Relaxed structures: SrBi2O6

Hydrostatic pressure was applied to SrBi2O6. The atoms and the lattice relaxed at each pressure.

SrBi2O6 (P-31m), at 3 GPa, relaxed in r2SCAN:
{"group": "P-31m", "cell": {"a": 5.544, "c": 5.219}, "sites": [["Bi", "2d", "1/3", "2/3", 0.5], ["O", "6k", 0, 0.3708, 0.2778], ["Sr", "1a", 0, 0, 0]]}

SrBi2O6 (P-31m), at 3 GPa, relaxed in PBEsol:
{"group": "P-31m", "cell": {"a": 5.542, "c": 5.192}, "sites": [["Bi", "2d", "1/3", "2/3", 0.5], ["O", "6k", 0, 0.3699, 0.2748], ["Sr", "1a", 0, 0, 0]]}

SrBi2O6 (P-31m), at 6 GPa, relaxed in r2SCAN:
{"group": "P-31m", "cell": {"a": 5.522, "c": 5.092}, "sites": [["Bi", "2d", "1/3", "2/3", 0.5], ["O", "6k", 0, 0.3712, 0.2731], ["Sr", "1a", 0, 0, 0]]}

SrBi2O6 (P-31m), at 6 GPa, relaxed in PBEsol:
{"group": "P-31m", "cell": {"a": 5.521, "c": 5.06}, "sites": [["Bi", "2d", "1/3", "2/3", 0.5], ["O", "6k", 0, 0.3704, 0.2698], ["Sr", "1a", 0, 0, 0]]}

SrBi2O6 (P-31m), at 9 GPa, relaxed in r2SCAN:
{"group": "P-31m", "cell": {"a": 5.505, "c": 4.978}, "sites": [["Bi", "2d", "1/3", "2/3", 0.5], ["O", "6k", 0, 0.3717, 0.2689], ["Sr", "1a", 0, 0, 0]]}

SrBi2O6 (P-31m), at 9 GPa, relaxed in PBEsol:
{"group": "P-31m", "cell": {"a": 5.504, "c": 4.943}, "sites": [["Bi", "2d", "1/3", "2/3", 0.5], ["O", "6k", 0, 0.371, 0.2654], ["Sr", "1a", 0, 0, 0]]}

SrBi2O6 (P-31m), at 12 GPa, relaxed in r2SCAN:
{"group": "P-31m", "cell": {"a": 5.491, "c": 4.876}, "sites": [["Bi", "2d", "1/3", "2/3", 0.5], ["O", "6k", 0, 0.3722, 0.2651], ["Sr", "1a", 0, 0, 0]]}

SrBi2O6 (P-31m), at 12 GPa, relaxed in PBEsol:
{"group": "P-31m", "cell": {"a": 5.49, "c": 4.838}, "sites": [["Bi", "2d", "1/3", "2/3", 0.5], ["O", "6k", 0, 0.3716, 0.2614], ["Sr", "1a", 0, 0, 0]]}
